Relaxed structures: SrS

Films of SrS with (001) faces were cut to different thicknesses. Each has the bulk's composition, and bare surfaces. The in-plane lattice was held at the bulk's, and all atoms relaxed.

SrS (Fm-3m), relaxed in PBE+D3(BJ) (CP2K):
{"group": "Fm-3m", "cell": {"a": 6.017}, "sites": [["S", "4b", 0, 0, 0.5], ["Sr", "4a", 0, 0, 0]]}

The (001) surface of SrS (Fm-3m), 9.0 Å film, relaxed in PBEsol (VASP):
6
Lattice="4.226 0 0 0 4.226 0 0 0 18.9774" pbc="T T F"
S 0 0 6.502
Sr 2.113 2.113 6.561
Sr 0 0 9.489
S 2.113 2.113 9.489
Sr 2.113 2.113 12.417
S 0 0 12.475

The (001) surface of SrS (Fm-3m), 9.0 Å film, relaxed in PBE+D3(BJ) (CP2K):
6
Lattice="4.2551 0 0 0 4.2551 0 0 0 18.9774" pbc="T T F"
S 0 0 6.476
Sr 2.128 2.128 6.521
Sr 0 0 9.489
S 2.128 2.128 9.489
S 0 0 12.501
Sr 2.128 2.128 12.456

The (001) surface of SrS (Fm-3m), 12.0 Å film, relaxed in PBEsol (VASP):
8
Lattice="4.226 0 0 0 4.226 0 0 0 21.9661" pbc="T T F"
S 0 0 6.5
Sr 2.113 2.113 6.563
Sr 0 0 9.477
S 2.113 2.113 9.492
S 0 0 12.474
Sr 2.113 2.113 12.489
Sr 0 0 15.404
S 2.113 2.113 15.466

The (001) surface of SrS (Fm-3m), 12.0 Å film, relaxed in PBE+D3(BJ) (CP2K):
8
Lattice="4.2551 0 0 0 4.2551 0 0 0 21.9661" pbc="T T F"
S 0 0 6.466
Sr 2.128 2.128 6.512
Sr 0 0 9.468
S 2.128 2.128 9.476
S 0 0 12.49
Sr 2.128 2.128 12.498
Sr 0 0 15.454
S 2.128 2.128 15.5

The (001) surface of SrS (Fm-3m), 14.9 Å film, relaxed in PBEsol (VASP):
10
Lattice="4.226 0 0 0 4.226 0 0 0 24.9548" pbc="T T F"
S 0 0 6.5
Sr 2.113 2.113 6.561
Sr 0 0 9.478
S 2.113 2.113 9.49
S 0 0 12.477
Sr 2.113 2.113 12.477
Sr 0 0 15.476
S 2.113 2.113 15.465
Sr 2.113 2.113 18.394
S 0 0 18.455

The (001) surface of SrS (Fm-3m), 14.9 Å film, relaxed in PBE+D3(BJ) (CP2K):
10
Lattice="4.2551 0 0 0 4.2551 0 0 0 24.9548" pbc="T T F"
S 0 0 6.455
Sr 2.128 2.128 6.502
Sr 0 0 9.459
S 2.128 2.128 9.466
S 0 0 12.477
Sr 2.128 2.128 12.477
Sr 0 0 15.496
S 2.128 2.128 15.489
S 0 0 18.5
Sr 2.128 2.128 18.453

The (001) surface of SrS (Fm-3m), 17.9 Å film, relaxed in PBEsol (VASP):
12
Lattice="4.226 0 0 0 4.226 0 0 0 27.9435" pbc="T T F"
S 0 0 6.5
Sr 2.113 2.113 6.561
Sr 0 0 9.477
S 2.113 2.113 9.49
S 0 0 12.476
Sr 2.113 2.113 12.479
Sr 0 0 15.465
S 2.113 2.113 15.468
S 0 0 18.454
Sr 2.113 2.113 18.466
Sr 0 0 21.382
S 2.113 2.113 21.444

The (001) surface of SrS (Fm-3m), 17.9 Å film, relaxed in PBE+D3(BJ) (CP2K):
12
Lattice="4.2551 0 0 0 4.2551 0 0 0 27.9435" pbc="T T F"
S 0 0 6.445
Sr 2.128 2.128 6.491
Sr 0 0 9.448
S 2.128 2.128 9.455
S 0 0 12.467
Sr 2.128 2.128 12.468
Sr 0 0 15.476
S 2.128 2.128 15.477
S 0 0 18.488
Sr 2.128 2.128 18.495
Sr 0 0 21.453
S 2.128 2.128 21.499
